Zr3GeSn2 (P3m1)

This crystal was built from Si3GeSn2 (P3m1; itself made from Si by substitution) by replacing Si by Pb, then replacing Pb by Zr.

The geometry is from r2SCAN (our DFT code, 500 eV cutoff) under symmetry constraints. Values from PBEsol (our DFT code) follow a separate relaxation.

Computing times, on virtual CPUs of a shared AMD EPYC server
Method | k-points | One run
r2SCAN (our DFT code) | 10×10×4 | 1.7 min on 1 CPU
PBEsol (our DFT code) | 10×10×4 | 59 s on 1 CPU
MVS (VASP) | 10×10×4 | not given
LAK (VASP) | 10×10×4 | not given
HSE03 (our DFT code) | 10×10×4 | 68 s on 8 CPUs
HSE06 (our DFT code) | 10×10×4 | 68 s on 8 CPUs
One run is the wall time to compute the 6-atom cell from scratch, at fixed geometry with those k-points, plus any analysis of its bands, orbitals and charges, which differs between methods.

An atom moved by 1.4 Å as the cell relaxed, so its bonds may not be those that it was built with. The cell's proportions changed by 29% as it relaxed. A machine-learned potential finds that this structure, once disturbed, distorts and gains at least 131 meV per atom.

The crystal is trigonal (P3m1). Its primitive cell in extended XYZ format, in Å:
6
Lattice="3.8698 0 0 -1.9349 3.3513 0 0 0 11.864" pbc="T T T"
Zr 0 0 10.211
Zr 0 0 6.968
Zr 1.935 1.117 1.917
Ge 0 2.234 8.534
Sn 1.935 1.117 4.777
Sn 0 2.234 0.22

At 0 K, r2SCAN finds no imaginary vibration at the zone centre, though PBEsol finds a vibration that is very soft or unstable.

Property | Method and value
Formation energy (eV/atom) | r2SCAN gives −0.157, PBEsol gives −0.145
Volume per atom (Å³) | r2SCAN gives 25.64, PBEsol gives 24.52
Highest TO phonon at Γ (cm⁻¹) | r2SCAN gives 227, PBEsol gives 237

It has no band gap in r2SCAN. It has none in HSE03 or HSE06 either. The machine-learned potential PET-OMAD-S has no result, as it relaxes the crystal to another structure.